Sr2Pd2Zn3 (C2/m)

The starting structure is a calculated one from the Alexandria database (agm003310968).

Method
r2SCAN: meta-GGA DFT (our DFT code), gave the structure
PBEsol: plane-wave DFT (our DFT code), relaxed for itself
MACE-MPA-0: machine-learned potential, relaxed for itself

Computing times, on virtual CPUs of a shared AMD EPYC server
Method | k-points | One run
r2SCAN (our DFT code) | 9×9×5 | 1.7 min on 1 CPU
r2SCAN (VASP) | 9×9×5 | not given
PBEsol (our DFT code) | 9×9×5 | 59 s on 1 CPU
r2SCAN+D3(BJ)-ATM (our DFT code) | 9×9×5 | 59 s on 1 CPU
HSE06 (our DFT code) | 9×9×5 | 71 s on 8 CPUs
HSEsol (our DFT code) | 9×9×5 | 93 s on 8 CPUs
MACE-MPA-0 | n/a | under 1 s on 1 CPU
One run is the wall time to compute the 7-atom cell from scratch, at fixed geometry with those k-points, plus any analysis of its bands, orbitals and charges, which differs between methods.

The density of states is a broadened average over interpolated bands, and can be 20% or more from the value at the Fermi level itself.

Properties
Property | r2SCAN | PBEsol | MACE-MPA-0
Formation energy (eV/atom) | −0.525 | −0.485 | −0.514
Volume per atom (Å³) | 21.80 | 21.16 | 22.53
Bulk modulus (GPa) | n/a | 59 | 46
Density of states at E_F (states/eV per atom) | 0.41 | 0.43 | n/a
Shear modulus (GPa) | n/a | 26 | 22
Debye temperature from elasticity (K) | n/a | 239 | 224
Highest phonon at Γ (cm⁻¹) | n/a | 216 | 172

It has no band gap in r2SCAN. It has none in HSE06 or HSEsol either.

Stability
At 0 K, PBEsol finds no imaginary vibration at the zone centre.

Structure
The crystal is monoclinic (C2/m). Its primitive cell in fractional coordinates:
a, b, c = 5.87, 5.87, 7.553 Å; α, β, γ = 115.04°, 115.04°, 41.09°
Zn 0 0 0
Zn 0.1605 0.1605 0.4336
Zn 0.8395 0.8395 0.5664
Sr 0.366 0.366 0.2382
Sr 0.634 0.634 0.7618
Pd 0.3699 0.3699 0.7986
Pd 0.6301 0.6301 0.2014